Relaxed structures: La2O2S

In La2O2S, one La atom in 12 was replaced by Y or Cd. All runs used one cell of 30 atoms, in which the atoms and the lattice relaxed.

Y substituting for La in La2O2S (P-3m1), 1 in 12, relaxed in PBEsol (GPAW):
{"group": "P31m", "cell": {"a": 6.928, "c": 13.707}, "sites": [["La", "1a", 0, 0, 0.11], ["La", "2b", "1/3", "2/3", 0.11], ["La", "2b", "1/3", "2/3", 0.6117], ["La", "3c", 0, 0.6667, 0.8876], ["La", "3c", 0, 0.6686, 0.3918], ["O", "1a", 0, 0, 0.4395], ["O", "1a", 0, 0, 0.9347], ["O", "2b", "1/3", "2/3", 0.4383], ["O", "2b", "1/3", "2/3", 0.934], ["O", "3c", 0, 0.6664, 0.0637], ["O", "3c", 0, 0.6804, 0.5666], ["S", "3c", 0, 0.3263, 0.7469], ["S", "3c", 0, 0.3332, 0.2511], ["Y", "1a", 0, 0, 0.605]]}

Cd substituting for La in La2O2S (P-3m1), 1 in 12, relaxed in PBEsol (GPAW) (doubtful):
{"group": "P31m", "cell": {"a": 6.911, "c": 13.874}, "sites": [["Cd", "1a", 0, 0, 0.6079], ["La", "1a", 0, 0, 0.1107], ["La", "2b", "1/3", "2/3", 0.1104], ["La", "2b", "1/3", "2/3", 0.6085], ["La", "3c", 0, 0.6667, 0.8902], ["La", "3c", 0, 0.6702, 0.3932], ["O", "1a", 0, 0, 0.4292], ["O", "1a", 0, 0, 0.9359], ["O", "2b", "1/3", "2/3", 0.4359], ["O", "2b", "1/3", "2/3", 0.9354], ["O", "3c", 0, 0.6666, 0.5655], ["O", "3c", 0, 0.6669, 0.064], ["S", "3c", 0, 0.326, 0.7499], ["S", "3c", 0, 0.3348, 0.2492]]}
